Computed properties of VCrB2 (C2/m)

VCrB2 was modelled from CrB (Cmcm) by making a 2 + 2 superlattice of Cr and V (001) planes.

r2SCAN: meta-GGA DFT (VASP), gave the structure
PBEsol: plane-wave DFT (VASP), relaxed for itself
RPA@r2SCAN: random-phase approximation (VASP), at the r2SCAN geometry
PET-OMat-S: machine-learned potential, relaxed for itself

Computing times, on virtual CPUs of a shared Intel Xeon server
Method | k-points | One run
r2SCAN (VASP) | 12×12×6 | not given
r2SCAN (GPAW) | 12×12×6 | 5.1 min on 8 CPUs
PBEsol (VASP) | 12×12×6 | not given
RPA@r2SCAN (VASP) | n/a | not given
PET-OMat-S | n/a | under 1 s on 1 CPU
One run is the wall time to compute the 8-atom cell from scratch, at fixed geometry with those k-points, plus any analysis of its bands, orbitals and charges, which differs between methods. The RPA's time for a cell covers about twenty starts of its program, on the primitive cell and several k-meshes, which count as one run.

The properties listed below are for a state with no moment on Cr. The RPA's numerical error is about 5 meV per atom in a crystal with a clear gap and 15 in one without, or at times three times that, so it doesn't resolve smaller differences. Its formation energies count from magnetic elements whose own energies can be 0.1 to 0.2 eV per atom off. The density of states is a broadened average over interpolated bands, and can be 20% or more from the value at the Fermi level itself.

Monoclinic, C2/m (No. 12), with a = 7.900 Å, b = 2.970 Å, c = 5.858 Å, β = 90.1°
B 4i (0.437, 0, 0.127), 4i (0.565, 0, 0.377)
V 4i (0.149, 0, 0.127)
Cr 4i (0.146, 0, 0.625)

Property | Method and value
Formation energy (eV/atom) | r2SCAN gives −0.646, PBEsol gives −0.738, RPA@r2SCAN gives −0.666, PET-OMat-S gives −0.688
Volume per atom (Å³) | r2SCAN gives 8.59, PBEsol gives 8.49, PET-OMat-S gives 8.70
Bulk modulus (GPa) | PET-OMat-S gives 266
Density of states within 0.4 eV of E_F (states/eV per atom) | r2SCAN gives 0.53, PBEsol gives 0.56

It has no band gap in r2SCAN, and the states at the Fermi level are mainly Cr d and V d.

At 0 K, PET-OMat-S finds no imaginary vibration in a supercell of 32 atoms.